Relaxed structures: Pb4Cd3S3Se4

In Pb4Cd3S3Se4, a fraction x of the S atoms was replaced by Te. Every composition used one cell of 14 atoms with 3 of these sites, and the atoms and the lattice relaxed.

Pb4Cd3S3Se4 (Cm), unstable to distortion according to a learned potential, relaxed in PBEsol (VASP):
{"group": "Cm", "cell": {"a": 12.912, "b": 5.897, "c": 9.222, "beta": 99.31}, "sites": [["Cd", "2a", 0.1422, 0, 0.4298], ["Cd", "2a", 0.2954, 0, 0.8484], ["Cd", "2a", 0.4965, 0.5, 0.008], ["Pb", "2a", 0.0655, 0.5, 0.721], ["Pb", "2a", 0.2124, 0.5, 0.1403], ["Pb", "2a", 0.3627, 0.5, 0.5663], ["Pb", "2a", 0.4257, 0, 0.2802], ["S", "2a", 0.3454, 0, 0.5738], ["S", "2a", 0.4398, 0.5, 0.2795], ["S", "2a", 0.486, 0, 0.9971], ["Se", "2a", 0.0891, 0, 0.7224], ["Se", "2a", 0.142, 0.5, 0.4322], ["Se", "2a", 0.1975, 0, 0.1401], ["Se", "2a", 0.2998, 0.5, 0.8607]]}

Pb4Cd3S3Se4 (Cm), unstable to distortion according to a learned potential, relaxed in r2SCAN (VASP):
{"group": "Cm", "cell": {"a": 13.116, "b": 5.972, "c": 9.379, "beta": 100.15}, "sites": [["Cd", "2a", 0.1421, 0, 0.4312], ["Cd", "2a", 0.2987, 0, 0.8361], ["Cd", "2a", 0.4934, 0.5, 0.0194], ["Pb", "2a", 0.0673, 0.5, 0.72], ["Pb", "2a", 0.2118, 0.5, 0.1407], ["Pb", "2a", 0.3623, 0.5, 0.5685], ["Pb", "2a", 0.4257, 0, 0.2766], ["S", "2a", 0.3515, 0, 0.5706], ["S", "2a", 0.4334, 0.5, 0.2833], ["S", "2a", 0.4834, 0, 0.995], ["Se", "2a", 0.0941, 0, 0.7144], ["Se", "2a", 0.1418, 0.5, 0.4315], ["Se", "2a", 0.1919, 0, 0.1498], ["Se", "2a", 0.3025, 0.5, 0.863]]}

Pb4Cd3TeS2Se4 (Cm), relaxed in r2SCAN (VASP):
{"group": "Cm", "cell": {"a": 13.356, "b": 6.0, "c": 9.718, "beta": 100.46}, "sites": [["Cd", "2a", 0.1451, 0, 0.4263], ["Cd", "2a", 0.289, 0, 0.8135], ["Cd", "2a", 0.4877, 0.5, 0.0449], ["Pb", "2a", 0.0765, 0.5, 0.7054], ["Pb", "2a", 0.2213, 0.5, 0.1472], ["Pb", "2a", 0.3594, 0.5, 0.5762], ["Pb", "2a", 0.4223, 0, 0.298], ["S", "2a", 0.3559, 0, 0.5673], ["S", "2a", 0.4299, 0.5, 0.2937], ["Se", "2a", 0.0941, 0, 0.6884], ["Se", "2a", 0.1449, 0.5, 0.4239], ["Se", "2a", 0.1918, 0, 0.1631], ["Se", "2a", 0.2994, 0.5, 0.8617], ["Te", "2a", 0.4827, 0, 0.9904]]}

Pb4Cd3Te2SSe4 (Cm), relaxed in r2SCAN (VASP):
{"group": "Cm", "cell": {"a": 13.442, "b": 6.088, "c": 10.073, "beta": 102.65}, "sites": [["Cd", "2a", 0.1259, 0, 0.4399], ["Cd", "2a", 0.2687, 0, 0.8865], ["Cd", "2a", 0.4932, 0.5, 0.0377], ["Pb", "2a", 0.0809, 0.5, 0.7051], ["Pb", "2a", 0.2197, 0.5, 0.1601], ["Pb", "2a", 0.3576, 0.5, 0.6096], ["Pb", "2a", 0.4316, 0, 0.2761], ["S", "2a", 0.447, 0.5, 0.2761], ["Se", "2a", 0.0912, 0, 0.6965], ["Se", "2a", 0.1472, 0.5, 0.4166], ["Se", "2a", 0.2015, 0, 0.1204], ["Se", "2a", 0.2983, 0.5, 0.8705], ["Te", "2a", 0.3472, 0, 0.5367], ["Te", "2a", 0.4901, 0, 0.968]]}

Pb4Cd3Te3Se4 (Cm), unstable to distortion according to a learned potential, relaxed in r2SCAN (VASP):
{"group": "Cm", "cell": {"a": 13.595, "b": 6.27, "c": 9.763, "beta": 99.44}, "sites": [["Cd", "2a", 0.0027, 0, 0.9869], ["Cd", "2a", 0.1533, 0, 0.3985], ["Cd", "2a", 0.2713, 0, 0.8675], ["Pb", "2a", 0.0859, 0.5, 0.7095], ["Pb", "2a", 0.2113, 0.5, 0.1405], ["Pb", "2a", 0.3578, 0.5, 0.5862], ["Pb", "2a", 0.4312, 0, 0.29], ["Se", "2a", 0.0747, 0, 0.7395], ["Se", "2a", 0.1458, 0.5, 0.4245], ["Se", "2a", 0.2078, 0, 0.1316], ["Se", "2a", 0.29, 0.5, 0.8663], ["Te", "2a", 0.3353, 0, 0.5854], ["Te", "2a", 0.447, 0.5, 0.2832], ["Te", "2a", 0.4858, 0, 0.9906]]}
